Relaxed structures: Mg2Ge

One point defect at a time was put into Mg2Ge: Mg vacancy; Ge vacancy; B interstitial. The perfect cell has 24 atoms. Its lattice was held, and the atoms relaxed.

A neutral Mg vacancy in Mg2Ge (Fm-3m), 24-atom cell, spin-polarized, relaxed in PBEsol (VASP):
{"group": "F-43m", "cell": {"a": 12.72}, "sites": [["Ge", "16e", 0.1245, 0.1245, 0.6245], ["Ge", "16e", 0.1265, 0.1265, 0.1265], ["Mg", "4b", 0, 0, 0.5], ["Mg", "4c", 0.25, 0.25, 0.25], ["Mg", "4d", 0.25, 0.25, 0.75], ["Mg", "24f", 0, 0, 0.2402], ["Mg", "24g", 0.0014, 0.25, 0.25]]}

A neutral Ge vacancy in Mg2Ge (Fm-3m), 24-atom cell, spin-polarized, relaxed in PBEsol (VASP):
{"group": "Fm-3m", "cell": {"a": 12.72}, "sites": [["Ge", "4b", 0, 0, 0.5], ["Ge", "24d", 0, 0.25, 0.25], ["Mg", "32f", 0.1228, 0.1228, 0.1228], ["Mg", "32f", 0.1253, 0.1253, 0.3747]]}

A neutral B interstitial in Mg2Ge (Fm-3m), 24-atom cell, spin-polarized, relaxed in PBEsol (VASP):
{"group": "I4mm", "cell": {"a": 8.994, "c": 12.72}, "sites": [["B", "2a", 0, 0, 0.6635], ["Ge", "2a", 0, 0, 0.4955], ["Ge", "2a", 0, 0, 0.9911], ["Ge", "4b", 0, 0.5, 0.4925], ["Ge", "8c", 0.2454, 0.2454, 0.2442], ["Mg", "8d", 0, 0.245, 0.8642], ["Mg", "8d", 0, 0.247, 0.1164], ["Mg", "8d", 0, 0.2519, 0.3681], ["Mg", "8d", 0, 0.2593, 0.6233]]}
